C2H9N4Se4P (Cc)

C2H9N4Se4P was derived from C2H9N4O4P (Cc) by replacing O by Se.

How was it computed?
The geometry is from rVV10 (our DFT code, 420 eV cutoff) under symmetry constraints. Single-point runs followed with the hybrid HSE06+D3(BJ) (VASP).

Computing times, on virtual CPUs of a shared Intel Xeon server
Method | k-points | One run
rVV10 (our DFT code) | 5×5×1 | 2.2 min on 2 CPUs
mBEEF (VASP) | 5×5×1 | not given
HISS (our DFT code) | 3×3×1 | 2.5 min on 2 CPUs
HSE06+D3(BJ) (VASP) | 3×3×1 | not given
One run is the wall time to compute the 40-atom cell from scratch, at fixed geometry with those k-points, plus any analysis of its bands, orbitals and charges, which differs between methods. Semilocal runs correct the energies, forces and stresses of HISS (our DFT code) and HSE06+D3(BJ) (VASP) for a coarse k-mesh, and a single run's time leaves them out.

An atom moved by 1.0 Å as the cell relaxed, so its bonds may not be those that it was built with. The formation energy's elemental references include diamond-cubic C and orthorhombic P. The HSE06+D3(BJ) k-mesh is coarse, which can put its gap about 0.05 eV off.

What does the calculation predict?
Property | Method and value
Band gap (eV) | rVV10 gives 2.08, HSE06+D3(BJ) gives 3.18
Formation energy (eV/atom) | rVV10 gives −0.121
Volume per atom (Å³) | rVV10 gives 14.22
Harmonic-mean electron mass (m_e) | rVV10 gives 1.283, HSE06+D3(BJ) gives 1.449

In rVV10 the gap is nearly direct; the valence edge is mainly Se p; the conduction edge is mainly Se p and P s. The machine-learned potential MACE-MPA-0+D3(BJ) has no result, as it relaxes the crystal to another structure.

Where are the atoms?
Monoclinic, Cc (No. 9), with a = 7.922 Å, b = 7.603 Å, c = 18.911 Å, β = 93.1°
H 4a (0.368, 0.057, 0.0235), 4a (0.407, 0.431, 0.2615), 4a (0.427, 0.556, 0.3395), 4a (0.196, 0.139, 0.3857), 4a (0.375, 0.096, 0.3344), 4a (0.121, 0.119, 0.6978), 4a (0.018, 0.299, 0.1393), 4a (0.299, 0.229, 0.6240), 4a (0.199, 0.495, 0.4582)
C 4a (0.150, 0.009, 0.2920), 4a (0.379, 0.093, 0.7153)
N 4a (0.483, 0.495, 0.2985), 4a (0.246, 0.092, 0.3402), 4a (0.213, 0.069, 0.7329), 4a (0.398, 0.186, 0.6571)
Se 4a (0.071, 0.494, 0.2668), 4a (0.317, 0.351, 0.1252), 4a (0.168, 0.221, 0.5034), 4a (0.217, 0.684, 0.4299)
P 4a (0.400, 0.242, 0.0260)